Relaxed structures: PbCd5S2Se4

A uniaxial stress strained PbCd5S2Se4 along [010]. Positive strain is tensile. Indices refer to the conventional cell of the ordered crystal (Cm). The atoms and the rest of the lattice relaxed, so that the only stress is the imposed one.

PbCd5S2Se4 (Cm), -1.5% uniaxial strain along [010], relaxed in r2SCAN (VASP):
{"group": "Cm", "cell": {"a": 19.045, "b": 4.243, "c": 8.737, "beta": 99.99}, "sites": [["Cd", "2a", 0.0038, 0, 0.5286], ["Cd", "2a", 0.0047, 0, 0.9977], ["Cd", "2a", 0.1607, 0.5, 0.8063], ["Cd", "2a", 0.1619, 0.5, 0.3238], ["Cd", "2a", 0.3363, 0, 0.6681], ["Pb", "2a", 0.3346, 0, 0.1949], ["S", "2a", 0.0857, 0, 0.7924], ["S", "2a", 0.4314, 0, 0.4999], ["Se", "2a", 0.0771, 0, 0.2908], ["Se", "2a", 0.2362, 0.5, 0.0927], ["Se", "2a", 0.2498, 0.5, 0.6034], ["Se", "2a", 0.4178, 0, 0.9514]]}

PbCd5S2Se4 (Cm), -1.5% uniaxial strain along [010], relaxed in PBEsol (VASP):
{"group": "Cm", "cell": {"a": 18.885, "b": 4.209, "c": 8.733, "beta": 101.31}, "sites": [["Cd", "2a", 0.0027, 0, 0.5255], ["Cd", "2a", 0.0066, 0, 0.994], ["Cd", "2a", 0.1611, 0.5, 0.3305], ["Cd", "2a", 0.1616, 0.5, 0.812], ["Cd", "2a", 0.336, 0, 0.6648], ["Pb", "2a", 0.3374, 0, 0.1877], ["S", "2a", 0.086, 0, 0.7905], ["S", "2a", 0.4288, 0, 0.4949], ["Se", "2a", 0.0757, 0, 0.2919], ["Se", "2a", 0.2347, 0.5, 0.1027], ["Se", "2a", 0.2491, 0.5, 0.6103], ["Se", "2a", 0.4203, 0, 0.9454]]}

PbCd5S2Se4 (Cm), -0.75% uniaxial strain along [010], relaxed in r2SCAN (VASP):
{"group": "Cm", "cell": {"a": 18.947, "b": 4.275, "c": 8.741, "beta": 100.11}, "sites": [["Cd", "2a", 0.0036, 0, 0.5282], ["Cd", "2a", 0.0046, 0, 0.9972], ["Cd", "2a", 0.1604, 0.5, 0.8066], ["Cd", "2a", 0.1615, 0.5, 0.324], ["Cd", "2a", 0.336, 0, 0.6678], ["Pb", "2a", 0.3346, 0, 0.1946], ["S", "2a", 0.086, 0, 0.7923], ["S", "2a", 0.4317, 0, 0.4999], ["Se", "2a", 0.0772, 0, 0.2908], ["Se", "2a", 0.2362, 0.5, 0.0933], ["Se", "2a", 0.2499, 0.5, 0.6039], ["Se", "2a", 0.4182, 0, 0.9513]]}

PbCd5S2Se4 (Cm), -0.75% uniaxial strain along [010], relaxed in PBEsol (VASP):
{"group": "Cm", "cell": {"a": 18.792, "b": 4.241, "c": 8.732, "beta": 101.36}, "sites": [["Cd", "2a", 0.0024, 0, 0.5254], ["Cd", "2a", 0.0064, 0, 0.9939], ["Cd", "2a", 0.1608, 0.5, 0.3303], ["Cd", "2a", 0.1612, 0.5, 0.8118], ["Cd", "2a", 0.3358, 0, 0.6647], ["Pb", "2a", 0.3372, 0, 0.1877], ["S", "2a", 0.0863, 0, 0.7905], ["S", "2a", 0.4292, 0, 0.4951], ["Se", "2a", 0.0759, 0, 0.292], ["Se", "2a", 0.2348, 0.5, 0.1027], ["Se", "2a", 0.2493, 0.5, 0.6104], ["Se", "2a", 0.4206, 0, 0.9456]]}

PbCd5S2Se4 (Cm), +0.75% uniaxial strain along [010], relaxed in r2SCAN (VASP):
{"group": "Cm", "cell": {"a": 18.729, "b": 4.339, "c": 8.778, "beta": 100.72}, "sites": [["Cd", "2a", 0.0028, 0, 0.527], ["Cd", "2a", 0.0049, 0, 0.9954], ["Cd", "2a", 0.1602, 0.5, 0.8089], ["Cd", "2a", 0.1605, 0.5, 0.3263], ["Cd", "2a", 0.3354, 0, 0.6663], ["Pb", "2a", 0.3354, 0, 0.1917], ["S", "2a", 0.0867, 0, 0.7917], ["S", "2a", 0.4317, 0, 0.499], ["Se", "2a", 0.0769, 0, 0.291], ["Se", "2a", 0.2359, 0.5, 0.0972], ["Se", "2a", 0.25, 0.5, 0.6064], ["Se", "2a", 0.4194, 0, 0.949]]}

PbCd5S2Se4 (Cm), +0.75% uniaxial strain along [010], relaxed in PBEsol (VASP):
{"group": "Cm", "cell": {"a": 18.596, "b": 4.305, "c": 8.733, "beta": 101.52}, "sites": [["Cd", "2a", 0.002, 0, 0.5249], ["Cd", "2a", 0.0061, 0, 0.9934], ["Cd", "2a", 0.1602, 0.5, 0.3302], ["Cd", "2a", 0.1605, 0.5, 0.8117], ["Cd", "2a", 0.3354, 0, 0.6644], ["Pb", "2a", 0.3368, 0, 0.1876], ["S", "2a", 0.0868, 0, 0.7905], ["S", "2a", 0.4299, 0, 0.4954], ["Se", "2a", 0.0763, 0, 0.2921], ["Se", "2a", 0.235, 0.5, 0.103], ["Se", "2a", 0.2498, 0.5, 0.6108], ["Se", "2a", 0.4212, 0, 0.946]]}

PbCd5S2Se4 (Cm), +1.5% uniaxial strain along [010], relaxed in r2SCAN (VASP):
{"group": "Cm", "cell": {"a": 18.623, "b": 4.372, "c": 8.783, "beta": 100.84}, "sites": [["Cd", "2a", 0.0026, 0, 0.5267], ["Cd", "2a", 0.0048, 0, 0.995], ["Cd", "2a", 0.1598, 0.5, 0.809], ["Cd", "2a", 0.1602, 0.5, 0.3264], ["Cd", "2a", 0.3352, 0, 0.6661], ["Pb", "2a", 0.3354, 0, 0.1916], ["S", "2a", 0.087, 0, 0.7917], ["S", "2a", 0.4321, 0, 0.4991], ["Se", "2a", 0.077, 0, 0.2911], ["Se", "2a", 0.236, 0.5, 0.0975], ["Se", "2a", 0.2502, 0.5, 0.6067], ["Se", "2a", 0.4198, 0, 0.9491]]}

PbCd5S2Se4 (Cm), +1.5% uniaxial strain along [010], relaxed in PBEsol (VASP):
{"group": "Cm", "cell": {"a": 18.496, "b": 4.337, "c": 8.735, "beta": 101.62}, "sites": [["Cd", "2a", 0.1649, 0.5, 0.3356], ["Cd", "2a", 0.3398, 0, 0.1883], ["Cd", "2a", 0.3401, 0, 0.6697], ["Cd", "2a", 0.494, 0.5, 0.0069], ["Cd", "2a", 0.4983, 0.5, 0.4755], ["Pb", "2a", 0.1633, 0.5, 0.8124], ["S", "2a", 0.0697, 0.5, 0.5045], ["S", "2a", 0.4129, 0.5, 0.2096], ["Se", "2a", 0.0785, 0.5, 0.0538], ["Se", "2a", 0.25, 0, 0.3889], ["Se", "2a", 0.2649, 0, 0.8968], ["Se", "2a", 0.4235, 0.5, 0.7079]]}

PbCd5S2Se4 (Cm), +1.5% uniaxial strain along [010], other dimensions held, relaxed in r2SCAN (VASP):
{"group": "Cm", "cell": {"a": 18.84, "b": 4.372, "c": 8.759, "beta": 100.38}, "sites": [["Cd", "2a", 0.0025, 0, 0.5266], ["Cd", "2a", 0.0046, 0, 0.9961], ["Cd", "2a", 0.1595, 0.5, 0.8082], ["Cd", "2a", 0.1607, 0.5, 0.326], ["Cd", "2a", 0.3356, 0, 0.6667], ["Pb", "2a", 0.3343, 0, 0.1922], ["S", "2a", 0.0865, 0, 0.7912], ["S", "2a", 0.4321, 0, 0.4986], ["Se", "2a", 0.0779, 0, 0.2913], ["Se", "2a", 0.2362, 0.5, 0.0958], ["Se", "2a", 0.2505, 0.5, 0.6066], ["Se", "2a", 0.4197, 0, 0.9507]]}

PbCd5S2Se4 (Cm), +1.5% uniaxial strain along [010], other dimensions held, relaxed in PBEsol (VASP):
{"group": "Cm", "cell": {"a": 18.695, "b": 4.337, "c": 8.738, "beta": 101.5}, "sites": [["Cd", "2a", 0.1645, 0.5, 0.3358], ["Cd", "2a", 0.3399, 0, 0.6689], ["Cd", "2a", 0.3399, 0, 0.188], ["Cd", "2a", 0.4938, 0.5, 0.0065], ["Cd", "2a", 0.4985, 0.5, 0.4758], ["Pb", "2a", 0.1637, 0.5, 0.8136], ["S", "2a", 0.0702, 0.5, 0.5057], ["S", "2a", 0.4133, 0.5, 0.21], ["Se", "2a", 0.0782, 0.5, 0.0538], ["Se", "2a", 0.2499, 0, 0.3879], ["Se", "2a", 0.265, 0, 0.8965], ["Se", "2a", 0.4231, 0.5, 0.7074]]}
